TaNbV2Ni12 (Fmm2)

This crystal was modelled from TaNi3 (Pmmn) by making a 1 + 1 superlattice of Ta and V (100) planes, then replacing 50% of the Ta by Nb in an ordered pattern.

Method
The geometry is from r2SCAN (VASP, 500 eV cutoff) under symmetry constraints. Values from PBEsol (VASP) and the machine-learned potential MACE-MPA-0 follow a separate relaxation.

Computing times, on virtual CPUs of a shared Intel Xeon server
Method | k-points | One run
r2SCAN (VASP) | 6×6×6 | not given
r2SCAN (GPAW) | 6×6×6 | 34 min on 8 CPUs
PBEsol (VASP) | 6×6×6 | not given
SCAN+rVV10 (VASP) | 6×6×6 | not given
MACE-MPA-0 | n/a | under 1 s on 1 CPU
One run is the wall time to compute the 16-atom cell from scratch, at fixed geometry with those k-points, plus any analysis of its bands, orbitals and charges, which differs between methods.

The properties listed below are for a state with no moment on Ni. The density of states is a broadened average over interpolated bands, and can be 20% or more from the value at the Fermi level itself.

Structure
The crystal is orthorhombic (Fmm2). Its primitive cell in extended XYZ format, in Å:
16
Lattice="4.1415 -4.4263 0 4.1415 4.4263 0 -4.1415 0 5.0121" pbc="T T T"
Ni 2.073 0.816 0
Ni 6.21 0.816 0
Ni 0 -0.739 2.504
Ni 4.141 -0.739 2.508
Ni 2.073 2.913 3.717
Ni 2.069 -1.514 3.717
Ni 0 -2.935 3.726
Ni 0 1.491 3.722
Ni 2.069 2.913 1.295
Ni 2.073 -1.514 1.295
Ni 4.141 1.491 1.29
Ni 4.141 -2.935 1.286
V 2.071 0.661 2.506
V 2.071 -3.765 2.506
Nb 4.141 3.733 0
Ta 4.141 -0.692 0

Stability
At 0 K, MACE-MPA-0 finds no imaginary vibration at the zone centre.

Properties
Property | r2SCAN | PBEsol | MACE-MPA-0
Formation energy (eV/atom) | −0.252 | −0.299 | −0.275
Volume per atom (Å³) | 11.48 | 11.35 | 11.87
Bulk modulus (GPa) | n/a | n/a | 208
Density of states within 0.4 eV of E_F (states/eV per atom) | 0.73 | 0.77 | n/a

It has no band gap in r2SCAN, and the states at the Fermi level are mainly Ni d and V d.